Tetragonal Ir4MgZnAl2 from first principles

This crystal was derived from Ir2ZnAl (Fm-3m) by rearranging the Al and Zn atoms into a pattern of space group P4/mmm, then replacing 50% of the Zn by Mg in an ordered pattern.

How was it computed?
We optimised the atoms and lattice with plane-wave PBEsol in VASP, keeping the symmetry. We then ran the hybrid HSE06 (VASP) on the result. For comparison we relaxed it with the machine-learned potential MACE-MPA-0 and r2SCAN (GPAW).

Computing times, on virtual CPUs of a shared Intel Xeon server
Method | k-points | One run
PBEsol (VASP) | 9×9×9 | not given
r2SCAN (GPAW) | 9×9×9 | 4.2 min on 8 CPUs
OFR2 (VASP) | 9×9×9 | not given
HSE06 (VASP) | 8×8×8 | not given
RPA@r2SCAN (VASP) | n/a | not given
MACE-MPA-0 | n/a | under 1 s on 1 CPU
One run is the wall time to compute the 8-atom cell from scratch, at fixed geometry with those k-points, plus any analysis of its bands, orbitals and charges, which differs between methods. HSE06 (VASP) takes its exact exchange from every second k-point along each axis. The RPA's time for a cell covers about twenty starts of its program, on the primitive cell and several k-meshes, which count as one run.

HSE06 tends to make a metal's bands too wide and its moments too large, so a GGA is often nearer to measurement. The density of states is a broadened average over interpolated bands, and can be 20% or more from the value at the Fermi level itself.

Where are the atoms?
The crystal is tetragonal (I4/mmm). Its primitive cell in extended XYZ format, in Å:
8
Lattice="3.0101 3.0101 3.0024 -3.0101 3.0101 3.0024 3.0101 -3.0101 3.0024" pbc="T T T"
Al 0 0 0
Al 0 0 3.002
Mg 3.01 0 3.002
Zn 0 3.01 3.002
Ir 1.505 1.505 1.501
Ir 1.505 1.505 4.504
Ir -1.505 1.505 1.501
Ir 1.505 -1.505 1.501

What does the calculation predict?
Property | PBEsol | HSE06 | MACE-MPA-0 | r2SCAN
Formation energy (eV/atom) | −0.614 | n/a | −0.624 | n/a
Volume per atom (Å³) | 13.60 | n/a | 14.00 | 13.72
Bulk modulus (GPa) | 225 | n/a | 216 | 222
Density of states within 0.4 eV of E_F (states/eV per atom) | 0.38 | 0.21 | n/a | 0.32
Shear modulus (GPa) | 120 | n/a | 112 | 121
Debye temperature from elasticity (K) | 408 | n/a | 396 | 410

It has no band gap in PBEsol, and the states at the Fermi level are mainly Ir d. It has none in HSE06 either.

What is known of its stability?
At 0 K, PBEsol finds no imaginary vibration at the zone centre. Its PBEsol energy of mixing from Ir2ZnAl and Ir2MgAl in the P4/mmm structure is −6 meV/atom. The RPA's numerical error is about 5 meV per atom in a crystal with a clear gap and 15 in one without, or at times three times that, so it doesn't resolve smaller differences. In RPA@r2SCAN (VASP), at the PBEsol geometry and so with some strain energy, this crystal's formation energy from the elements is −0.651 eV/atom.